Relaxed structures: Ba2YPd3Sb4

In Ba2YPd3Sb4, one Sb atom in 12 (site 2 of 3) was replaced by Sn or Pb. All runs used one cell of 30 atoms, in which the atoms and the lattice relaxed.

Sn substituting for Sb (site 2 of 3) in Ba2YPd3Sb4 (C222), 1 in 12, relaxed in r2SCAN:
{"group": "C222", "cell": {"a": 6.692, "b": 20.098, "c": 11.883}, "sites": [["Ba", "4k", 0.25, 0.25, 0.2687], ["Ba", "8l", 0.2491, 0.4165, 0.7341], ["Pd", "2b", 0, 0.5, 0], ["Pd", "4g", 0, 0.167, 0], ["Pd", "4k", 0.25, 0.25, 0.6102], ["Pd", "8l", 0.2497, 0.4173, 0.386], ["Sb", "2c", 0, 0.5, 0.5], ["Sb", "4h", 0, 0.1649, 0.5], ["Sb", "4h", 0, 0.3342, 0.5], ["Sb", "4k", 0.25, 0.25, 0.8479], ["Sb", "8l", 0.2497, 0.0835, 0.151], ["Sn", "2d", 0, 0, 0.5], ["Y", "2a", 0, 0, 0], ["Y", "4g", 0, 0.3328, 0]]}

Sn substituting for Sb (site 2 of 3) in Ba2YPd3Sb4 (C222), 1 in 12, relaxed in PBEsol:
{"group": "C222", "cell": {"a": 6.618, "b": 19.879, "c": 11.688}, "sites": [["Ba", "4k", 0.25, 0.25, 0.2678], ["Ba", "8l", 0.2493, 0.4165, 0.7344], ["Pd", "2b", 0, 0.5, 0], ["Pd", "4g", 0, 0.1669, 0], ["Pd", "4k", 0.25, 0.25, 0.613], ["Pd", "8l", 0.249, 0.417, 0.3843], ["Sb", "2c", 0, 0.5, 0.5], ["Sb", "4h", 0, 0.1652, 0.5], ["Sb", "4h", 0, 0.3338, 0.5], ["Sb", "4k", 0.25, 0.25, 0.8478], ["Sb", "8l", 0.2498, 0.0834, 0.1512], ["Sn", "2d", 0, 0, 0.5], ["Y", "2a", 0, 0, 0], ["Y", "4g", 0, 0.3329, 0]]}

Sn substituting for Sb (site 2 of 3) in Ba2YPd3Sb4 (C222), 1 in 12, relaxed in HSE03:
{"group": "C222", "cell": {"a": 6.656, "b": 19.982, "c": 11.955}, "sites": [["Ba", "4k", 0.25, 0.25, 0.2676], ["Ba", "8l", 0.2488, 0.4164, 0.7349], ["Pd", "2b", 0, 0.5, 0], ["Pd", "4g", 0, 0.1669, 0], ["Pd", "4k", 0.25, 0.25, 0.6117], ["Pd", "8l", 0.2495, 0.4171, 0.3848], ["Sb", "2c", 0, 0.5, 0.5], ["Sb", "4h", 0, 0.1651, 0.5], ["Sb", "4h", 0, 0.3342, 0.5], ["Sb", "4k", 0.25, 0.25, 0.848], ["Sb", "8l", 0.2494, 0.0834, 0.1513], ["Sn", "2d", 0, 0, 0.5], ["Y", "2a", 0, 0, 0], ["Y", "4g", 0, 0.3329, 0]]}

Sn substituting for Sb (site 2 of 3) in Ba2YPd3Sb4 (C222), 1 in 12, relaxed in HSE06:
{"group": "C222", "cell": {"a": 6.645, "b": 19.947, "c": 11.964}, "sites": [["Ba", "4k", 0.25, 0.25, 0.2672], ["Ba", "8l", 0.2486, 0.4164, 0.7353], ["Pd", "2b", 0, 0.5, 0], ["Pd", "4g", 0, 0.1669, 0], ["Pd", "4k", 0.25, 0.25, 0.6118], ["Pd", "8l", 0.2496, 0.4171, 0.3848], ["Sb", "2c", 0, 0.5, 0.5], ["Sb", "4h", 0, 0.1652, 0.5], ["Sb", "4h", 0, 0.3342, 0.5], ["Sb", "4k", 0.25, 0.25, 0.8481], ["Sb", "8l", 0.2493, 0.0834, 0.1513], ["Sn", "2d", 0, 0, 0.5], ["Y", "2a", 0, 0, 0], ["Y", "4g", 0, 0.333, 0]]}

Pb substituting for Sb (site 2 of 3) in Ba2YPd3Sb4 (C222), 1 in 12, relaxed in r2SCAN:
{"group": "C222", "cell": {"a": 6.708, "b": 20.143, "c": 11.894}, "sites": [["Ba", "4k", 0.25, 0.25, 0.2677], ["Ba", "8l", 0.2494, 0.4162, 0.7343], ["Pb", "2d", 0, 0, 0.5], ["Pd", "2b", 0, 0.5, 0], ["Pd", "4g", 0, 0.167, 0], ["Pd", "4k", 0.25, 0.25, 0.6097], ["Pd", "8l", 0.2415, 0.4144, 0.3828], ["Sb", "2c", 0, 0.5, 0.5], ["Sb", "4h", 0, 0.1652, 0.5], ["Sb", "4h", 0, 0.3329, 0.5], ["Sb", "4k", 0.25, 0.25, 0.8478], ["Sb", "8l", 0.2497, 0.4166, 0.1499], ["Y", "2a", 0, 0, 0], ["Y", "4g", 0, 0.3324, 0]]}

Pb substituting for Sb (site 2 of 3) in Ba2YPd3Sb4 (C222), 1 in 12, relaxed in PBEsol:
{"group": "C222", "cell": {"a": 6.631, "b": 19.917, "c": 11.705}, "sites": [["Ba", "4k", 0.25, 0.25, 0.267], ["Ba", "8l", 0.2495, 0.4163, 0.7349], ["Pb", "2d", 0, 0, 0.5], ["Pd", "2b", 0, 0.5, 0], ["Pd", "4g", 0, 0.1669, 0], ["Pd", "4k", 0.25, 0.25, 0.6126], ["Pd", "8l", 0.2417, 0.4144, 0.3814], ["Sb", "2c", 0, 0.5, 0.5], ["Sb", "4h", 0, 0.1654, 0.5], ["Sb", "4h", 0, 0.3327, 0.5], ["Sb", "4k", 0.25, 0.25, 0.8475], ["Sb", "8l", 0.2497, 0.4166, 0.15], ["Y", "2a", 0, 0, 0], ["Y", "4g", 0, 0.3323, 0]]}

Pb substituting for Sb (site 2 of 3) in Ba2YPd3Sb4 (C222), 1 in 12, relaxed in HSE03:
{"group": "C222", "cell": {"a": 6.667, "b": 20.022, "c": 11.98}, "sites": [["Ba", "4k", 0.25, 0.25, 0.2665], ["Ba", "8l", 0.2492, 0.4162, 0.7354], ["Pb", "2d", 0, 0, 0.5], ["Pd", "2b", 0, 0.5, 0], ["Pd", "4g", 0, 0.1669, 0], ["Pd", "4k", 0.25, 0.25, 0.6112], ["Pd", "8l", 0.2414, 0.4142, 0.3813], ["Sb", "2c", 0, 0.5, 0.5], ["Sb", "4h", 0, 0.1655, 0.5], ["Sb", "4h", 0, 0.333, 0.5], ["Sb", "4k", 0.25, 0.25, 0.8479], ["Sb", "8l", 0.25, 0.4166, 0.1501], ["Y", "2a", 0, 0, 0], ["Y", "4g", 0, 0.3325, 0]]}

Pb substituting for Sb (site 2 of 3) in Ba2YPd3Sb4 (C222), 1 in 12, relaxed in HSE06:
{"group": "C222", "cell": {"a": 6.655, "b": 19.985, "c": 11.99}, "sites": [["Ba", "4k", 0.25, 0.25, 0.266], ["Ba", "8l", 0.2492, 0.4162, 0.7358], ["Pb", "2d", 0, 0, 0.5], ["Pd", "2b", 0, 0.5, 0], ["Pd", "4g", 0, 0.1669, 0], ["Pd", "4k", 0.25, 0.25, 0.6113], ["Pd", "8l", 0.2414, 0.4141, 0.3812], ["Sb", "2c", 0, 0.5, 0.5], ["Sb", "4h", 0, 0.1656, 0.5], ["Sb", "4h", 0, 0.333, 0.5], ["Sb", "4k", 0.25, 0.25, 0.848], ["Sb", "8l", 0.2499, 0.0834, 0.1502], ["Y", "2a", 0, 0, 0], ["Y", "4g", 0, 0.3325, 0]]}
